Orthorhombic Hg2Sn2Se3Te from first principles

Hg2Sn2Se3Te was modelled from Pb2Sn2S3Te (Amm2; itself made from PbS by substitution) by replacing S by Se, then replacing Pb by Hg.

Method
Our DFT code relaxed the cell in r2SCAN+rVV10, with our DFT code's soft PAW datasets, plane waves to 500 eV, Gaussian smearing of 0.1 eV. A copy was also relaxed with rVV10 (our DFT code).

Computing times, on virtual CPUs of a shared AMD EPYC server
Method | k-points | One run
r2SCAN+rVV10 (our DFT code) | 4×9×9 | 77 s on 2 CPUs
r2SCAN+rVV10 (VASP) | 4×9×9 | not given
rVV10 (our DFT code) | 4×9×9 | 1.8 min on 1 CPU
MS-PBEl (VASP) | 4×9×9 | not given
r2SCAN+SOC (our DFT code) | 4×9×9 | 2 min on 4 CPUs
HISS+SOC (our DFT code) | 2×5×5 | 3.6 min on 8 CPUs
HSE06 (our DFT code) | 4×9×9 | 76 s on 12 CPUs
One run is the wall time to compute the 8-atom cell from scratch, at fixed geometry with those k-points, plus any analysis of its bands, orbitals and charges, which differs between methods.

A machine-learned potential finds that this structure, once disturbed, distorts and gains at least 55 meV per atom. The density of states is a broadened average over interpolated bands, and can be 20% or more from the value at the Fermi level itself.

Structure
data_Hg2Sn2Se3Te
_symmetry_space_group_name_H-M 'Amm2'
_symmetry_Int_Tables_number 38
_cell_length_a 8.3
_cell_length_b 4.006
_cell_length_c 12.961
_cell_angle_alpha 90
_cell_angle_beta 90
_cell_angle_gamma 90
loop_
_atom_site_label
_atom_site_fract_x
_atom_site_fract_y
_atom_site_fract_z
Se1 0.5 0 0.3783
Se2 0.2476 0 0.638
Sn1 0.2633 0 0.8451
Te1 0 0 0.3944
Hg1 0.5 0 0.1196
Hg2 0 0 0.1415

Properties
Method | Formation energy (eV/atom) | Volume per atom (Å³) | Density of states at E_F (states/eV per atom)
r2SCAN+rVV10 | −0.193 | 26.94 | 0.34
rVV10 | −0.159 | 28.81 | 0.40

It has no band gap in r2SCAN+rVV10. It has none in HSE06 either.